Relaxed structures: CaYAuAg

Films of CaYAuAg with (110) faces were cut to different thicknesses. Each has the bulk's composition, and bare surfaces. The in-plane lattice was held at the bulk's, and all atoms relaxed.

The (110) surface of CaYAuAg (F-43m), 5.0 Å film, relaxed in r2SCAN (VASP):
8
Lattice="7.2076 0 0 0 5.0966 0 0 0 15.5205" pbc="T T F"
Ca 3.569 2.548 6.136
Ag 5.63 0 6.658
Y 0.038 2.548 6.725
Au 1.575 0 6.853
Au 5.178 2.548 8.668
Y 3.642 0 8.796
Ag 2.026 2.548 8.863
Ca 7.173 0 9.385

The (110) surface of CaYAuAg (F-43m), 5.0 Å film, relaxed in PBEsol (GPAW):
8
Lattice="7.1323 0 0 0 5.0433 0 0 0 15.5205" pbc="T T F"
Ca 3.534 2.522 6.152
Ag 5.572 0 6.718
Y 0.034 2.522 6.691
Au 1.559 0 6.875
Au 5.125 2.522 8.645
Y 3.6 0 8.829
Ag 2.005 2.522 8.803
Ca 7.1 0 9.369

The (110) surface of CaYAuAg (F-43m), 7.6 Å film, relaxed in r2SCAN (VASP):
12
Lattice="7.2076 0 0 0 5.0966 0 0 0 18.041" pbc="T T F"
Ca 3.578 2.548 6.288
Ag 5.468 0 6.535
Au 1.724 0 6.736
Y 0.01 2.548 6.668
Y 3.632 0 9.02
Ca 7.166 0 9.02
Ag 1.951 2.548 9.02
Au 5.334 2.548 9.02
Au 1.724 0 11.305
Y 0.01 2.548 11.373
Ag 5.468 0 11.506
Ca 3.578 2.548 11.753

The (110) surface of CaYAuAg (F-43m), 7.6 Å film, relaxed in PBEsol (GPAW):
12
Lattice="7.1323 0 0 0 5.0433 0 0 0 18.041" pbc="T T F"
Ca 3.541 2.522 6.303
Ag 5.407 0 6.588
Y 0.011 2.522 6.685
Au 1.711 0 6.751
Y 3.591 0 9.02
Ca 7.097 0 9.02
Ag 1.931 2.522 9.02
Au 5.269 2.522 9.02
Au 1.711 0 11.29
Y 0.011 2.522 11.356
Ag 5.407 0 11.453
Ca 3.541 2.522 11.738

The (110) surface of CaYAuAg (F-43m), 10.1 Å film, relaxed in r2SCAN (VASP):
16
Lattice="7.2076 0 0 0 5.0966 0 0 0 20.5615" pbc="T T F"
Ca 3.578 2.548 6.232
Y 0.011 2.548 6.528
Ag 5.523 0 6.605
Au 1.674 0 6.752
Ag 1.879 2.548 8.837
Au 5.337 2.548 8.815
Y 3.626 0 8.971
Ca 7.203 0 9.136
Ca 3.599 2.548 11.426
Y 0.023 2.548 11.59
Au 1.733 0 11.746
Ag 5.483 0 11.725
Au 5.277 2.548 13.81
Y 3.614 0 14.033
Ag 1.919 2.548 13.957
Ca 7.182 0 14.329

The (110) surface of CaYAuAg (F-43m), 10.1 Å film, relaxed in PBEsol (GPAW):
16
Lattice="7.1323 0 0 0 5.0433 0 0 0 20.5615" pbc="T T F"
Ca 3.543 2.522 6.249
Y 0.012 2.522 6.549
Ag 5.468 0 6.675
Au 1.655 0 6.79
Ag 1.869 2.522 8.823
Au 5.267 2.522 8.798
Y 3.586 0 8.997
Ca 7.128 0 9.157
Ca 3.562 2.522 11.405
Y 0.02 2.522 11.564
Ag 5.435 0 11.738
Au 1.701 0 11.763
Au 5.221 2.522 13.772
Ag 1.902 2.522 13.887
Y 3.578 0 14.013
Ca 7.109 0 14.313
